Relaxed structures: CoCu

Films of CoCu with (001) faces were cut to different thicknesses. Each has the bulk's composition, and bare surfaces. Indices refer to the conventional cell of the ordered crystal (P2/m). On the cubic axes of the simpler crystal in which Co and Cu aren't told apart, (001) is of the type {111}. The in-plane lattice was held at the bulk's, and all atoms relaxed.

The (001) surface of CoCu (P2/m), 6.1 Å film, spin-polarized, relaxed in PBEsol:
6
Lattice="4.3869 0 0 0 2.4456 0 0 0 17.0635" pbc="T T F"
Cu 0.622 0 6.452
Co 2.799 1.223 6.599
Co 2.178 0 8.532
Cu 4.372 1.223 8.532
Co 1.557 1.223 10.464
Cu 3.734 0 10.612

The (001) surface of CoCu (P2/m), 12.1 Å film, spin-polarized, relaxed in PBEsol:
12
Lattice="4.3869 0 0 0 2.4456 0 0 0 23.1357" pbc="T T F"
Cu 0.616 0 6.439
Co 2.789 1.223 6.608
Co 2.186 0 8.537
Cu 0.007 1.223 8.517
Co 1.53 1.223 10.549
Cu 3.69 0 10.555
Cu 0.636 0 12.581
Co 2.795 1.223 12.586
Co 2.14 0 14.598
Cu 4.318 1.223 14.619
Co 1.536 1.223 16.528
Cu 3.709 0 16.696

The (001) surface of CoCu (P2/m), 18.2 Å film, spin-polarized, relaxed in PBEsol:
18
Lattice="4.3869 0 0 0 2.4456 0 0 0 29.2078" pbc="T T F"
Cu 0.636 0 6.446
Co 2.809 1.223 6.613
Co 2.198 0 8.54
Cu 0.02 1.223 8.522
Co 1.545 1.223 10.55
Cu 3.702 0 10.559
Cu 0.651 0 12.575
Co 2.805 1.223 12.596
Co 2.148 0 14.604
Cu 4.341 1.223 14.604
Cu 3.645 0 16.633
Co 1.49 1.223 16.612
Cu 0.593 0 18.649
Co 2.751 1.223 18.658
Co 2.098 0 20.668
Cu 4.276 1.223 20.686
Co 1.487 1.223 22.595
Cu 3.66 0 22.762
